Relaxed structures: ZnSnP2

Films of ZnSnP2 with (110) faces were cut to different thicknesses. Each has the bulk's composition, and bare surfaces. The in-plane lattice was held at the bulk's, and all atoms relaxed.

ZnSnP2 (I-42d), relaxed in vdW-DF-cx (SIESTA):
{"group": "I-42d", "cell": {"a": 5.691, "c": 11.426}, "sites": [["P", "8d", 0.2259, 0.25, 0.125], ["Sn", "4b", 0, 0, 0.5], ["Zn", "4a", 0, 0, 0]]}

The (110) surface of ZnSnP2 (I-42d), 4.0 Å film, relaxed in PBEsol (Quantum ESPRESSO):
8
Lattice="6.8974 -0.0005 0 -2.3192 6.4958 0 0 0 15.1783" pbc="T T F"
P 2.232 1.041 6.304
P 4.318 4.08 6.479
Sn -2.048 6.409 7.194
Zn 2.35 3.085 7.388
Zn 1.191 6.333 7.79
Sn -0.889 3.161 7.984
P 5.477 0.833 8.699
P 1.073 4.288 8.874

The (110) surface of ZnSnP2 (I-42d), 4.0 Å film, relaxed in vdW-DF-cx (SIESTA):
8
Lattice="6.9882 -0.002 0 -2.3512 6.5808 0 0 0 15.1783" pbc="T T F"
P 2.269 1.034 6.258
P 4.376 4.149 6.435
Sn -2.087 6.517 7.189
Zn 2.381 3.103 7.388
Zn 1.206 6.394 7.79
Sn -0.912 3.227 7.989
P 5.552 0.859 8.743
P 1.093 4.324 8.92

The (110) surface of ZnSnP2 (I-42d), 6.0 Å film, relaxed in PBEsol (Quantum ESPRESSO):
12
Lattice="6.8974 -0.0005 0 -2.3192 6.4958 0 0 0 17.1658" pbc="T T F"
P 2.38 0.88 6.374
P 4.548 4.01 6.383
Sn -2.105 6.435 6.935
Zn 2.456 3.112 6.996
P 1.068 4.306 8.5
Zn 3.142 0.216 8.583
Sn 5.629 3.324 8.583
P 5.49 0.794 8.666
Sn 2.419 3.067 10.231
Zn -2.136 6.384 10.17
P 2.261 0.71 10.792
P 4.62 4.111 10.783

The (110) surface of ZnSnP2 (I-42d), 6.0 Å film, relaxed in vdW-DF-cx (SIESTA):
12
Lattice="6.9882 -0.002 0 -2.3512 6.5808 0 0 0 17.1658" pbc="T T F"
P 2.417 0.866 6.325
P 4.624 4.051 6.338
Sn -2.153 6.527 6.889
Zn 2.489 3.141 6.967
P 1.082 4.364 8.499
Zn 3.151 0.241 8.583
Sn 5.695 3.371 8.583
P 5.561 0.802 8.667
Zn -2.154 6.47 10.199
Sn 2.436 3.121 10.277
P 2.316 0.722 10.841
P 4.695 4.152 10.828

The (110) surface of ZnSnP2 (I-42d), 7.9 Å film, relaxed in PBEsol (Quantum ESPRESSO):
16
Lattice="6.8974 -0.0005 0 -2.3192 6.4958 0 0 0 19.1533" pbc="T T F"
P 2.379 0.856 6.349
P 4.547 4.012 6.399
Zn 2.49 3.053 7.049
Sn -2.07 6.413 7.044
Zn 3.268 0.084 8.424
Sn 5.662 3.308 8.54
P 1.116 4.214 8.506
P 5.529 0.794 8.724
P 2.081 0.794 10.429
Sn 2.213 3.309 10.613
P 4.564 4.214 10.648
Zn 6.717 0.083 10.729
Zn -0.959 3.053 12.104
Sn 1.379 6.412 12.11
P 5.828 0.856 12.804
P 1.098 4.013 12.755

The (110) surface of ZnSnP2 (I-42d), 7.9 Å film, relaxed in vdW-DF-cx (SIESTA):
16
Lattice="6.9882 -0.002 0 -2.3512 6.5808 0 0 0 19.1533" pbc="T T F"
P 2.409 0.85 6.275
P 4.622 4.058 6.337
Zn 2.527 3.081 7.017
Sn -2.11 6.503 7.005
Zn 3.304 0.091 8.389
Sn 5.733 3.361 8.521
P 1.133 4.27 8.497
P 5.6 0.811 8.729
P 2.106 0.812 10.424
Sn 2.238 3.362 10.632
P 4.627 4.269 10.656
Zn 6.798 0.09 10.764
Zn -0.968 3.082 12.137
Sn 1.384 6.502 12.148
P 1.128 4.059 12.816
P 5.903 0.849 12.879
